Relaxed structures: BaHN

In BaHN, every H atom was replaced by Li or Na. Each began in the structure of BaHN, and the atoms and the lattice relaxed within its symmetry.

BaHN (I4mm), relaxed in AM05 (ABINIT):
{"group": "I4mm", "cell": {"a": 4.038, "c": 6.341}, "sites": [["Ba", "2a", 0, 0, 0.0004], ["H", "2a", 0, 0, 0.5643], ["N", "2a", 0, 0, 0.3998]]}

BaHN (I4mm), relaxed in OFR2 (VASP):
{"group": "I4mm", "cell": {"a": 4.002, "c": 6.309}, "sites": [["Ba", "2a", 0, 0, 0.9995], ["H", "2a", 0, 0, 0.5659], ["N", "2a", 0, 0, 0.3991]]}

BaHN (I4mm), relaxed in HSE06 (VASP):
{"group": "I4mm", "cell": {"a": 4.044, "c": 6.34}, "sites": [["Ba", "2a", 0, 0, 0.0006], ["H", "2a", 0, 0, 0.5635], ["N", "2a", 0, 0, 0.4004]]}

BaLiN (I4mm), unstable to distortion according to a learned potential, relaxed in AM05 (ABINIT):
{"group": "I4mm", "cell": {"a": 4.043, "c": 7.012}, "sites": [["Ba", "2a", 0, 0, 0.9907], ["Li", "2a", 0, 0, 0.619], ["N", "2a", 0, 0, 0.3548]]}

BaLiN (I4mm), unstable to distortion according to a learned potential, relaxed in OFR2 (VASP):
{"group": "I4mm", "cell": {"a": 4.005, "c": 6.999}, "sites": [["Ba", "2a", 0, 0, 0.9896], ["Li", "2a", 0, 0, 0.6202], ["N", "2a", 0, 0, 0.3548]]}

BaLiN (I4mm), unstable to distortion according to a learned potential, relaxed in HSE06 (VASP):
{"group": "I4mm", "cell": {"a": 4.064, "c": 6.965}, "sites": [["Ba", "2a", 0, 0, 0.9917], ["Li", "2a", 0, 0, 0.6182], ["N", "2a", 0, 0, 0.3546]]}

BaNaN (I4mm), unstable to distortion according to a learned potential, relaxed in AM05 (ABINIT):
{"group": "I4mm", "cell": {"a": 4.027, "c": 7.668}, "sites": [["Ba", "2a", 0, 0, 0.9893], ["N", "2a", 0, 0, 0.3357], ["Na", "2a", 0, 0, 0.6395]]}

BaNaN (I4mm), unstable to distortion according to a learned potential, relaxed in OFR2 (VASP):
{"group": "I4mm", "cell": {"a": 3.919, "c": 7.721}, "sites": [["Ba", "2a", 0, 0, 0.9841], ["N", "2a", 0, 0, 0.3373], ["Na", "2a", 0, 0, 0.6431]]}

BaNaN (I4mm), unstable to distortion according to a learned potential, relaxed in HSE06 (VASP):
{"group": "I4mm", "cell": {"a": 4.026, "c": 7.615}, "sites": [["Ba", "2a", 0, 0, 0.9904], ["N", "2a", 0, 0, 0.3341], ["Na", "2a", 0, 0, 0.64]]}
